Relaxed structures: PuPd2Si2

One point defect at a time was put into PuPd2Si2: Si vacancy; Pd vacancy; N interstitial. The perfect cell has 30 atoms. In each cell the atoms and the lattice relaxed.

PuPd2Si2 (Fmmm), spin-polarized, relaxed in PBEsol:
{"group": "Fmmm", "cell": {"a": 5.689, "b": 5.693, "c": 10.245}, "sites": [["Pd", "8f", 0.25, 0.25, 0.25], ["Pu", "4a", 0, 0, 0], ["Si", "8i", 0, 0, 0.3863]]}

A neutral Si vacancy in PuPd2Si2 (Fmmm), 30-atom cell, spin-polarized, relaxed in PBEsol:
{"group": "Cmm2", "cell": {"a": 5.664, "b": 16.896, "c": 10.251}, "sites": [["Pd", "4c", 0.25, 0.25, 0.2501], ["Pd", "4c", 0.25, 0.25, 0.7504], ["Pd", "8f", 0.2468, 0.0817, 0.2522], ["Pd", "8f", 0.2499, 0.083, 0.7493], ["Pu", "2a", 0, 0, 0.002], ["Pu", "2b", 0, 0.5, 0.4935], ["Pu", "4e", 0, 0.1625, 0.4955], ["Pu", "4e", 0, 0.3336, 0.0039], ["Si", "2a", 0, 0, 0.6098], ["Si", "2b", 0, 0.5, 0.1147], ["Si", "2b", 0, 0.5, 0.888], ["Si", "4e", 0, 0.1652, 0.1146], ["Si", "4e", 0, 0.1663, 0.8873], ["Si", "4e", 0, 0.3326, 0.6133], ["Si", "4e", 0, 0.3341, 0.3849]]}

A neutral N interstitial in PuPd2Si2 (Fmmm), 30-atom cell, spin-polarized, relaxed in PBEsol:
{"group": "Cmmm", "cell": {"a": 5.661, "b": 17.125, "c": 10.511}, "sites": [["N", "2b", 0, 0.5, 0], ["Pd", "8m", 0.25, 0.25, 0.2456], ["Pd", "16r", 0.2437, 0.0868, 0.2593], ["Pu", "2a", 0, 0, 0], ["Pu", "2c", 0, 0.5, 0.5], ["Pu", "4i", 0, 0.3413, 0], ["Pu", "4j", 0, 0.169, 0.5], ["Si", "4k", 0, 0, 0.3901], ["Si", "4l", 0, 0.5, 0.1595], ["Si", "8n", 0, 0.1664, 0.1126], ["Si", "8n", 0, 0.3302, 0.3885]]}

A neutral N interstitial in PuPd2Si2 (Fmmm), 30-atom cell, spin-polarized, relaxed in r2SCAN:
{"group": "Cmmm", "cell": {"a": 5.782, "b": 17.503, "c": 10.432}, "sites": [["N", "2b", 0, 0.5, 0], ["Pd", "8m", 0.25, 0.25, 0.2455], ["Pd", "16r", 0.2439, 0.0866, 0.2593], ["Pu", "2a", 0, 0, 0], ["Pu", "2c", 0, 0.5, 0.5], ["Pu", "4i", 0, 0.3407, 0], ["Pu", "4j", 0, 0.17, 0.5], ["Si", "4k", 0, 0, 0.3886], ["Si", "4l", 0, 0.5, 0.1613], ["Si", "8n", 0, 0.166, 0.114], ["Si", "8n", 0, 0.3307, 0.387]]}
